Relaxed structures: V4AuC2S

One point defect at a time was put into V4AuC2S: S vacancy; S-on-Au antisite. The perfect cell has 32 atoms. Its lattice was held, and the atoms relaxed.

V4AuC2S (P-6m2), relaxed in PBEsol (our DFT code):
{"group": "P-6m2", "cell": {"a": 2.999, "c": 11.823}, "sites": [["Au", "1a", 0, 0, 0], ["C", "2i", "2/3", "1/3", 0.2684], ["S", "1d", "1/3", "2/3", 0.5], ["V", "2g", 0, 0, 0.3619], ["V", "2h", "1/3", "2/3", 0.1856]]}

V4AuC2S (P-6m2), relaxed in BEEF-vdW (VASP):
{"group": "P-6m2", "cell": {"a": 3.053, "c": 11.949}, "sites": [["Au", "1a", 0, 0, 0], ["C", "2i", "2/3", "1/3", 0.2693], ["S", "1d", "1/3", "2/3", 0.5], ["V", "2g", 0, 0, 0.362], ["V", "2h", "1/3", "2/3", 0.1879]]}

A neutral S vacancy in V4AuC2S (P-6m2), 32-atom cell, relaxed in r2SCAN (our DFT code):
{"group": "P-6m2", "cell": {"a": 6.083, "c": 11.79}, "sites": [["Au", "1c", "1/3", "2/3", 0], ["Au", "3j", 0.3319, 0.1659, 0], ["C", "2i", "2/3", "1/3", 0.2689], ["C", "6n", 0.1652, 0.3303, 0.2708], ["S", "3k", 0.501, 0.002, 0.5], ["V", "2g", 0, 0, 0.1892], ["V", "2h", "1/3", "2/3", 0.3624], ["V", "6n", 0.004, 0.502, 0.1853], ["V", "6n", 0.3417, 0.1709, 0.3601]]}

A neutral S vacancy in V4AuC2S (P-6m2), 32-atom cell, relaxed in PBEsol (our DFT code):
{"group": "P-6m2", "cell": {"a": 5.997, "c": 11.823}, "sites": [["Au", "1c", "1/3", "2/3", 0], ["Au", "3j", 0.3324, 0.1662, 0], ["C", "2i", "2/3", "1/3", 0.2701], ["C", "6n", 0.1653, 0.3306, 0.2713], ["S", "3k", 0.5012, 0.0024, 0.5], ["V", "2g", 0, 0, 0.1882], ["V", "2h", "1/3", "2/3", 0.3637], ["V", "6n", 0.003, 0.5015, 0.1854], ["V", "6n", 0.3403, 0.1702, 0.3616]]}

A neutral S vacancy in V4AuC2S (P-6m2), 32-atom cell, relaxed in BEEF-vdW (VASP):
{"group": "P-6m2", "cell": {"a": 6.105, "c": 11.949}, "sites": [["Au", "1c", "1/3", "2/3", 0], ["Au", "3j", 0.3325, 0.1663, 0], ["C", "2i", "2/3", "1/3", 0.2704], ["C", "6n", 0.1652, 0.3304, 0.2722], ["S", "3k", 0.501, 0.0019, 0.5], ["V", "2g", 0, 0, 0.1906], ["V", "2h", "1/3", "2/3", 0.3633], ["V", "6n", 0.0039, 0.502, 0.1875], ["V", "6n", 0.3405, 0.1702, 0.3614]]}

A neutral S-on-Au antisite in V4AuC2S (P-6m2), 32-atom cell, relaxed in r2SCAN (our DFT code):
{"group": "P3m1", "cell": {"a": 6.083, "c": 11.79}, "sites": [["Au", "3d", 0.3341, 0.167, 0.9969], ["C", "1c", "2/3", "1/3", 0.2638], ["C", "1c", "2/3", "1/3", 0.7344], ["C", "3d", 0.1669, 0.3338, 0.268], ["C", "3d", 0.1679, 0.3358, 0.734], ["S", "1a", 0, 0, 0.5016], ["S", "1b", "1/3", "2/3", 0.0394], ["S", "3d", 0.5004, 0.0008, 0.5001], ["V", "1a", 0, 0, 0.1863], ["V", "1a", 0, 0, 0.8141], ["V", "1b", "1/3", "2/3", 0.3628], ["V", "1b", "1/3", "2/3", 0.6401], ["V", "3d", 0.0107, 0.5054, 0.1822], ["V", "3d", 0.3315, 0.1657, 0.6391], ["V", "3d", 0.3359, 0.168, 0.3592], ["V", "3d", 0.5017, 0.0033, 0.8161]]}

A neutral S-on-Au antisite in V4AuC2S (P-6m2), 32-atom cell, relaxed in PBEsol (our DFT code):
{"group": "P3m1", "cell": {"a": 5.997, "c": 11.823}, "sites": [["Au", "3d", 0.3338, 0.1669, 0.9976], ["C", "1c", "2/3", "1/3", 0.2638], ["C", "1c", "2/3", "1/3", 0.7343], ["C", "3d", 0.1669, 0.3338, 0.2684], ["C", "3d", 0.1678, 0.3356, 0.7333], ["S", "1a", 0, 0, 0.5014], ["S", "1b", "1/3", "2/3", 0.0378], ["S", "3d", 0.5005, 0.001, 0.5001], ["V", "1a", 0, 0, 0.1854], ["V", "1a", 0, 0, 0.8148], ["V", "1b", "1/3", "2/3", 0.3628], ["V", "1b", "1/3", "2/3", 0.6393], ["V", "3d", 0.0105, 0.5052, 0.1815], ["V", "3d", 0.3326, 0.1663, 0.6388], ["V", "3d", 0.3362, 0.1681, 0.3598], ["V", "3d", 0.5009, 0.0019, 0.8171]]}

A neutral S-on-Au antisite in V4AuC2S (P-6m2), 32-atom cell, relaxed in BEEF-vdW (VASP):
{"group": "P3m1", "cell": {"a": 6.105, "c": 11.949}, "sites": [["Au", "3d", 0.3333, 0.1667, 0.9969], ["C", "1c", "2/3", "1/3", 0.2648], ["C", "1c", "2/3", "1/3", 0.7323], ["C", "3d", 0.1667, 0.3334, 0.2697], ["C", "3d", 0.1678, 0.3355, 0.7323], ["S", "1a", 0, 0, 0.5014], ["S", "1b", "1/3", "2/3", 0.0429], ["S", "3d", 0.5004, 0.0009, 0.5001], ["V", "1a", 0, 0, 0.188], ["V", "1a", 0, 0, 0.8122], ["V", "1b", "1/3", "2/3", 0.3633], ["V", "1b", "1/3", "2/3", 0.6391], ["V", "3d", 0.0112, 0.5056, 0.1842], ["V", "3d", 0.3318, 0.1659, 0.6382], ["V", "3d", 0.3368, 0.1684, 0.3599], ["V", "3d", 0.5018, 0.0036, 0.8139]]}
